Relaxed structures: TiNbCN

In TiNbCN, one Nb atom in 8 was replaced by Ta, W or Pb. All runs used one cell of 32 atoms, in which the atoms and the lattice relaxed.

Ta substituting for Nb in TiNbCN (P4/mmm), 1 in 8, relaxed in PBEsol (VASP):
{"group": "I4/mmm", "cell": {"a": 8.705, "c": 8.639}, "sites": [["C", "8i", 0, 0.2491, 0], ["C", "8j", 0, 0.2499, 0.5], ["N", "4d", 0, 0.5, 0.25], ["N", "4e", 0, 0, 0.2486], ["N", "8f", 0.25, 0.25, 0.25], ["Nb", "2b", 0, 0, 0.5], ["Nb", "4c", 0, 0.5, 0], ["Nb", "8h", 0.2497, 0.2497, 0.5], ["Ta", "2a", 0, 0, 0], ["Ti", "16n", 0, 0.2512, 0.2504]]}

W substituting for Nb in TiNbCN (P4/mmm), 1 in 8, relaxed in PBEsol (VASP):
{"group": "I4/mmm", "cell": {"a": 8.688, "c": 8.624}, "sites": [["C", "8i", 0, 0.2478, 0], ["C", "8j", 0, 0.2501, 0.5], ["N", "4d", 0, 0.5, 0.25], ["N", "4e", 0, 0, 0.2483], ["N", "8f", 0.25, 0.25, 0.25], ["Nb", "2b", 0, 0, 0.5], ["Nb", "4c", 0, 0.5, 0], ["Nb", "8h", 0.2498, 0.2498, 0.5], ["Ti", "16n", 0, 0.2499, 0.2499], ["W", "2a", 0, 0, 0]]}

Pb substituting for Nb in TiNbCN (P4/mmm), 1 in 8, relaxed in PBEsol (VASP):
{"group": "I4/mmm", "cell": {"a": 8.781, "c": 8.726}, "sites": [["C", "8i", 0, 0.2575, 0], ["C", "8j", 0, 0.25, 0.5], ["N", "4d", 0, 0.5, 0.25], ["N", "4e", 0, 0, 0.2608], ["N", "8f", 0.25, 0.25, 0.25], ["Nb", "2b", 0, 0, 0.5], ["Nb", "4c", 0, 0.5, 0], ["Nb", "8h", 0.2444, 0.2444, 0.5], ["Pb", "2a", 0, 0, 0], ["Ti", "16n", 0, 0.2577, 0.2544]]}
